TbFe6Ga6 (Immm)

The starting structure is Materials Project mp-645166.

VASP relaxed the atoms and the lattice in PBE, with PBE PAW potentials (Fe_pv, Ga_d, Tb_3), a 520 eV cutoff, Gaussian smearing of 0.1 eV and 6×6×6 k-points along the computed cell's own vectors. The spins are collinear and spin–orbit coupling is left out, so no moment has an orbital part. An atom's moment is the part within a sphere round it, so the atoms' moments needn't add up to the cell's. In a test, such moments on V to Ni lay typically 0.2 to 0.4 μB from measured ordered moments. In a test, a search of spin orders like the one below ended with antiparallel spins for three in four known antiferromagnets, and with parallel ones for seven in eight ferromagnets.

Computing times, on virtual CPUs of a shared server
Method | k-points | Work | Runs | Total CPU time
PBE (VASP) | 6×6×6 | 1 cell of 13 atoms, relaxed | 6 | 4 h
A total includes any relaxation, mostly from another method's geometry, and further runs for band edges, spin states, other properties or references, whose cells and meshes can differ.

The 4f electrons of Tb are frozen in the core, as in Tb³⁺, so no computed moment includes theirs. By Hund's rules the free ion has 9 μB, from spin and orbit together, and a crystal's field can lower that. The PBE formation energy is against the pure elements, each relaxed by the same method, and has no fitted corrections. In a test on known compounds, such values lay typically 0.05 eV per atom from measured enthalpies, and over 0.18 in one case of ten. It doesn't show whether the crystal is stable against other compounds.

The crystal is orthorhombic (Immm). Its 13-atom cell in extended XYZ format, in Å:
13
Lattice="-2.5149 4.2588 4.3305 2.5149 -4.2588 4.3305 2.5149 4.2588 -4.3305" pbc="T T T"
Fe 0 2.186 4.33
Fe 2.515 2.073 0
Fe 1.257 2.129 -2.165
Fe -1.257 2.129 2.165
Fe 1.257 -2.129 2.165
Fe 1.257 2.129 2.165
Ga 0 4.259 2.733
Ga 0 0 5.678
Ga 0 0 2.983
Ga 0 2.837 0
Ga 2.515 0 1.597
Ga 0 5.681 0
Tb 0 0 0

Spin moments in μB, without the 4f electrons of Tb, in the same order of atoms:
PBE: 1.98 1.98 1.93 1.93 1.93 1.93 −0.07 −0.06 −0.06 −0.05 −0.07 −0.05 −0.20

Property | Method and value
Net spin moment of the 13-atom cell, without the 4f electrons of Tb | PBE gives 10.98 μB
Formation energy | PBE gives −0.311 eV/atom
Volume | PBE gives 14.27 Å³ per atom

In PBE the state given has parallel spins, and no gap or one of under 0.1 eV. Its spins started with sizes of 3 μB on Fe. The crystal was first relaxed from a start with parallel spins, and two other patterns of signs were then tried at that geometry. The first state is the one given. The nearest other had antiparallel spins that cancel, and lay 23 meV per atom of Fe above it. An order that wasn't tried may lie lower. The relaxation kept the symmetry of the atoms and their starting spins. Any distortions of under 0.02 Å were then averaged out.